Relaxed structures: Mg2ScNbO6

In Mg2ScNbO6, one O atom in 24 (site 1 of 2) was replaced by P, S or Cl. All runs used one cell of 40 atoms, in which the atoms and the lattice relaxed.

Mg2ScNbO6 (R3), relaxed in HSE06:
{"group": "R3", "cell": {"a": 5.194, "c": 14.023}, "sites": [["Mg", "3a", 0, 0, 0.0007], ["Mg", "3a", 0, 0, 0.5042], ["Nb", "3a", 0, 0, 0.7934], ["O", "9b", 0.0051, 0.7084, 0.8932], ["O", "9b", 0.0097, 0.3666, 0.0641], ["Sc", "3a", 0, 0, 0.289]]}

P substituting for O (site 1 of 2) in Mg2ScNbO6 (R3), 1 in 24, spin-polarized, relaxed in HSE06:
40
Lattice="5.3914 3.03 -4.8386 -0.0686 6.0656 4.7658 5.1741 -2.9836 4.6267" pbc="T T T"
Mg 7.987 1.522 -2.46
Mg 2.721 1.529 -2.335
O 6.099 1.373 -1.709
O 3.516 3.217 -1.543
O 6.351 4.661 -1.533
Sc 5.397 3.053 -0.758
Mg 10.507 0.086 -0.232
Mg 2.702 4.501 -0.048
O 7.289 -0.044 0.748
O 7.041 2.973 0.73
O 9.618 1.709 0.763
O 4.591 4.575 0.834
O 7.01 6.259 0.805
O 4.327 7.492 0.805
O 1.758 -0.022 0.916
P 4.453 1.439 0.932
O 1.575 2.954 0.86
Nb 7.895 1.559 1.616
Nb 5.317 6.126 1.668
Nb 2.292 1.528 1.875
Mg 10.416 3.159 2.216
Mg 5.138 3.189 2.501
O 8.995 6.061 3.041
O 5.955 -1.605 3.069
O 6.298 1.535 3.057
O 8.618 2.889 3.059
O 6.148 4.748 3.076
O 3.732 5.983 3.103
O 3.252 2.935 3.238
O 0.734 4.759 3.232
O 3.251 0.209 3.263
Sc 5.158 0.091 3.949
Sc 7.973 4.576 3.94
Sc 2.572 4.61 4.088
Mg 5.386 5.772 4.533
Mg 2.594 1.606 4.77
O 6.884 3.229 5.52
O 4.18 4.37 5.537
O 4.477 1.516 5.57
Nb 5.235 3.072 6.451

P substituting for O (site 1 of 2) in Mg2ScNbO6 (R3), 1 in 24, spin-polarized, relaxed in PBEsol:
40
Lattice="5.3836 3.0268 -4.8185 -0.0673 6.0758 4.758 5.1768 -2.985 4.6159" pbc="T T T"
Mg 7.983 1.526 -2.451
Mg 2.72 1.524 -2.325
O 6.09 1.371 -1.688
O 3.509 3.217 -1.525
O 6.341 4.656 -1.511
Sc 5.387 3.046 -0.744
Mg 10.507 0.088 -0.218
Mg 2.695 4.507 -0.028
O 7.293 -0.055 0.745
O 7.014 2.978 0.744
O 9.618 1.716 0.757
O 4.588 4.567 0.839
O 7.014 6.271 0.804
O 4.317 7.509 0.817
O 1.77 -0.032 0.908
O 1.557 2.972 0.856
P 4.465 1.421 0.959
Nb 7.891 1.555 1.618
Nb 5.317 6.133 1.672
Nb 2.301 1.539 1.864
Mg 10.421 3.153 2.213
Mg 5.14 3.202 2.496
O 6.283 1.536 3.045
O 8.989 6.064 3.042
O 5.954 -1.601 3.066
O 8.615 2.888 3.064
O 6.163 4.755 3.069
O 3.734 5.987 3.113
O 3.247 2.946 3.23
O 0.733 4.764 3.234
O 3.24 0.204 3.282
Sc 5.147 0.089 3.932
Sc 7.98 4.576 3.936
Sc 2.57 4.618 4.083
Mg 5.396 5.774 4.533
Mg 2.586 1.608 4.762
O 4.477 1.521 5.548
O 6.898 3.237 5.504
O 4.172 4.385 5.527
Nb 5.235 3.076 6.437

P substituting for O (site 1 of 2) in Mg2ScNbO6 (R3), 1 in 24, spin-polarized, relaxed in r2SCAN:
40
Lattice="5.3899 3.0316 -4.8383 -0.0658 6.0803 4.7759 5.1817 -2.9874 4.6352" pbc="T T T"
Mg 7.991 1.525 -2.466
Mg 2.722 1.527 -2.346
O 6.108 1.368 -1.697
O 3.511 3.215 -1.536
O 6.35 4.674 -1.518
Sc 5.397 3.053 -0.756
Mg 10.516 0.085 -0.227
Mg 2.697 4.514 -0.041
O 7.036 2.989 0.748
O 7.285 -0.051 0.754
O 9.635 1.71 0.769
O 4.585 4.575 0.844
O 7.027 6.267 0.814
O 4.326 7.52 0.822
O 1.755 -0.034 0.92
P 4.458 1.436 0.942
O 1.567 2.977 0.869
Nb 7.902 1.559 1.623
Nb 5.322 6.137 1.672
Nb 2.298 1.533 1.872
Mg 10.431 3.162 2.221
Mg 5.147 3.196 2.503
O 5.971 -1.607 3.083
O 6.3 1.547 3.075
O 8.636 2.893 3.077
O 6.155 4.751 3.089
O 3.734 6.001 3.121
O 8.998 6.082 3.061
O 0.73 4.763 3.247
O 3.247 0.201 3.284
O 3.266 2.944 3.252
Sc 5.16 0.089 3.955
Sc 7.983 4.583 3.95
Sc 2.575 4.619 4.095
Mg 5.394 5.79 4.539
Mg 2.593 1.61 4.773
O 6.909 3.233 5.534
O 4.473 1.52 5.582
O 4.187 4.395 5.553
Nb 5.242 3.079 6.461

S substituting for O (site 1 of 2) in Mg2ScNbO6 (R3), 1 in 24, relaxed in HSE06:
40
Lattice="5.3537 3.0228 -4.8111 -0.0551 6.0339 4.7426 5.1978 -2.9964 4.6552" pbc="T T T"
Mg 7.948 1.5 -2.414
Mg 2.706 1.518 -2.323
O 6.066 1.346 -1.664
O 3.508 3.217 -1.582
O 6.31 4.633 -1.542
Sc 5.345 3.035 -0.762
Mg 10.509 0.061 -0.169
Mg 2.677 4.484 -0.043
Mg 7.962 4.582 -0.015
O 7.253 -0.046 0.78
O 9.603 1.698 0.786
O 6.991 2.946 0.784
O 4.576 4.518 0.817
O 6.993 6.209 0.82
O 4.31 7.447 0.814
O 1.785 -0.03 0.94
S 4.416 1.499 0.887
O 1.571 2.929 0.898
Nb 7.891 1.536 1.659
Nb 5.282 6.059 1.674
Nb 2.33 1.515 1.904
Mg 10.424 3.134 2.245
Mg 5.21 3.073 2.506
O 5.977 -1.614 3.113
O 8.632 2.878 3.085
O 6.126 4.703 3.095
O 3.723 5.928 3.08
O 8.991 6.024 3.072
O 6.368 1.5 3.157
O 3.285 2.884 3.234
O 0.755 4.747 3.216
O 3.264 0.195 3.268
Sc 5.178 0.07 3.983
Sc 7.953 4.54 3.973
Sc 2.584 4.562 4.082
Mg 5.368 5.794 4.538
O 6.906 3.203 5.549
O 4.498 1.503 5.58
O 4.204 4.375 5.554
Nb 5.247 3.058 6.465

S substituting for O (site 1 of 2) in Mg2ScNbO6 (R3), 1 in 24, relaxed in PBEsol:
40
Lattice="5.3504 3.0243 -4.8009 -0.0535 6.0407 4.7366 5.197 -2.9976 4.6483" pbc="T T T"
Mg 7.949 1.504 -2.415
Mg 2.709 1.516 -2.316
O 6.063 1.348 -1.651
O 3.511 3.221 -1.573
O 6.305 4.644 -1.521
Sc 5.35 3.038 -0.762
Mg 10.505 0.065 -0.158
Mg 2.676 4.489 -0.031
Mg 7.954 4.587 -0.008
O 7.249 -0.054 0.78
O 9.603 1.708 0.781
O 6.972 2.952 0.786
O 4.579 4.51 0.817
O 6.998 6.222 0.816
O 4.302 7.462 0.821
O 1.786 -0.042 0.938
S 4.402 1.503 0.87
O 1.561 2.941 0.893
Nb 7.884 1.534 1.663
Nb 5.283 6.065 1.676
Nb 2.332 1.517 1.9
Mg 10.423 3.136 2.242
Mg 5.212 3.082 2.487
O 5.976 -1.61 3.116
O 6.359 1.497 3.147
O 8.627 2.882 3.089
O 6.137 4.708 3.089
O 3.722 5.924 3.083
O 8.986 6.026 3.073
O 3.287 2.893 3.229
O 0.756 4.751 3.219
O 3.267 0.198 3.268
Sc 5.175 0.07 3.977
Sc 7.956 4.544 3.969
Sc 2.582 4.564 4.076
Mg 5.37 5.792 4.541
O 6.916 3.21 5.536
O 4.499 1.505 5.564
O 4.192 4.388 5.551
Nb 5.248 3.062 6.457

S substituting for O (site 1 of 2) in Mg2ScNbO6 (R3), 1 in 24, relaxed in r2SCAN:
40
Lattice="5.3546 3.0258 -4.8146 -0.053 6.0478 4.7532 5.2036 -3 4.6638" pbc="T T T"
Mg 7.954 1.504 -2.424
Mg 2.707 1.518 -2.335
O 6.077 1.345 -1.655
O 3.506 3.217 -1.576
O 6.312 4.65 -1.529
Sc 5.351 3.039 -0.763
Mg 10.516 0.062 -0.167
Mg 2.676 4.497 -0.038
Mg 7.963 4.59 -0.016
O 7.249 -0.053 0.787
O 9.62 1.699 0.792
O 6.989 2.963 0.797
O 4.572 4.517 0.826
O 7.009 6.219 0.828
O 4.311 7.475 0.827
O 1.778 -0.041 0.944
S 4.418 1.498 0.888
O 1.568 2.951 0.904
Nb 7.896 1.537 1.666
Nb 5.287 6.071 1.678
Nb 2.335 1.518 1.902
Mg 10.436 3.138 2.248
Mg 5.218 3.083 2.5
O 5.992 -1.616 3.127
O 8.648 2.883 3.102
O 6.132 4.708 3.107
O 3.723 5.944 3.095
O 8.994 6.045 3.09
O 6.368 1.511 3.17
O 3.299 2.893 3.247
O 0.75 4.75 3.231
O 3.263 0.19 3.281
Sc 5.182 0.07 3.989
Sc 7.962 4.549 3.981
Sc 2.586 4.57 4.088
Mg 5.373 5.806 4.546
O 4.493 1.505 5.592
O 6.927 3.206 5.561
O 4.207 4.398 5.571
Nb 5.253 3.064 6.475

Cl substituting for O (site 1 of 2) in Mg2ScNbO6 (R3), 1 in 24, spin-polarized, relaxed in HSE06:
40
Lattice="5.346 3.0279 -4.8243 -0.0634 6.0197 4.73 5.1942 -3.0135 4.6639" pbc="T T T"
Mg 7.95 1.517 -2.411
Mg 2.685 1.505 -2.341
O 6.05 1.349 -1.668
O 3.473 3.192 -1.564
O 6.249 4.671 -1.512
Sc 5.341 3.083 -0.815
Mg 2.62 4.46 -0.024
Mg 7.934 4.533 -0.03
O 7.225 -0.063 0.782
Cl 4.428 1.486 0.826
O 9.579 1.652 0.794
O 6.924 2.898 0.782
O 4.555 4.463 0.84
O 6.98 6.188 0.797
O 4.31 7.429 0.793
O 1.839 -0.048 0.903
O 1.483 3.006 0.882
Nb 5.279 6.044 1.65
Nb 7.883 1.519 1.671
Nb 2.314 1.493 1.943
Mg 10.441 3.123 2.199
Mg 5.235 3.077 2.482
O 5.973 -1.632 3.116
O 6.323 1.488 3.111
O 8.62 2.85 3.068
O 6.143 4.696 3.066
O 3.727 5.924 3.09
O 8.976 6.013 3.06
O 3.319 2.859 3.176
O 0.757 4.752 3.203
O 3.29 0.168 3.301
Sc 5.202 0.046 4.034
Sc 7.962 4.52 3.959
Sc 2.582 4.536 4.062
Mg 5.376 5.748 4.508
Mg 5.19 -2.976 4.643
O 6.89 3.183 5.537
O 4.211 4.389 5.54
O 4.436 1.512 5.6
Nb 5.226 3.041 6.46

Cl substituting for O (site 1 of 2) in Mg2ScNbO6 (R3), 1 in 24, spin-polarized, relaxed in PBEsol:
40
Lattice="5.3394 3.0274 -4.8071 -0.0588 6.0264 4.723 5.1958 -3.0125 4.6566" pbc="T T T"
Mg 7.948 1.519 -2.411
Mg 2.687 1.503 -2.334
O 6.045 1.346 -1.649
O 3.475 3.19 -1.547
O 6.244 4.682 -1.493
Sc 5.344 3.075 -0.803
Mg 2.627 4.469 -0.015
Mg 7.929 4.536 -0.002
O 7.222 -0.073 0.782
Cl 4.411 1.484 0.831
O 9.586 1.671 0.791
O 6.902 2.902 0.784
O 4.556 4.457 0.839
O 6.989 6.203 0.795
O 4.302 7.448 0.803
O 1.842 -0.046 0.902
O 1.494 2.988 0.883
Nb 7.878 1.513 1.68
Nb 5.278 6.048 1.653
Nb 2.303 1.503 1.951
Mg 10.425 3.131 2.207
Mg 5.245 3.078 2.467
O 5.973 -1.625 3.119
O 6.32 1.482 3.116
O 8.614 2.855 3.08
O 6.154 4.701 3.06
O 3.727 5.922 3.091
O 8.972 6.016 3.064
O 3.321 2.865 3.171
O 0.762 4.753 3.204
O 3.287 0.182 3.291
Sc 5.197 0.048 4.03
Sc 7.961 4.527 3.962
Sc 2.584 4.539 4.056
Mg 5.377 5.754 4.509
Mg 5.189 -2.969 4.644
O 6.905 3.191 5.522
O 4.199 4.403 5.534
O 4.451 1.508 5.581
Nb 5.232 3.05 6.452

Cl substituting for O (site 1 of 2) in Mg2ScNbO6 (R3), 1 in 24, spin-polarized, relaxed in r2SCAN:
40
Lattice="5.3465 3.0296 -4.8255 -0.0616 6.0332 4.7396 5.2009 -3.0167 4.6711" pbc="T T T"
Mg 2.688 1.505 -2.35
Mg 7.958 1.518 -2.421
O 6.062 1.345 -1.659
O 3.473 3.189 -1.557
O 6.25 4.687 -1.5
Sc 5.347 3.081 -0.814
Mg 2.624 4.472 -0.022
Mg 7.938 4.541 -0.026
O 7.222 -0.07 0.787
Cl 4.432 1.484 0.834
O 9.6 1.656 0.801
O 6.923 2.916 0.792
O 4.552 4.464 0.845
O 6.998 6.198 0.803
O 4.309 7.458 0.807
O 1.833 -0.055 0.907
O 1.488 3.017 0.887
Nb 7.888 1.518 1.677
Nb 5.283 6.054 1.652
Nb 2.309 1.497 1.946
Mg 10.445 3.129 2.207
Mg 5.243 3.082 2.475
O 5.988 -1.635 3.13
O 6.327 1.497 3.126
O 8.634 2.855 3.088
O 6.146 4.699 3.077
O 3.726 5.939 3.102
O 8.979 6.031 3.078
O 3.329 2.865 3.188
O 0.752 4.754 3.217
O 3.289 0.166 3.31
Sc 5.208 0.046 4.042
Sc 7.967 4.529 3.969
Sc 2.584 4.544 4.067
Mg 5.378 5.765 4.514
Mg 5.194 -2.978 4.649
O 6.913 3.188 5.548
O 4.437 1.512 5.611
O 4.212 4.411 5.555
Nb 5.234 3.05 6.47
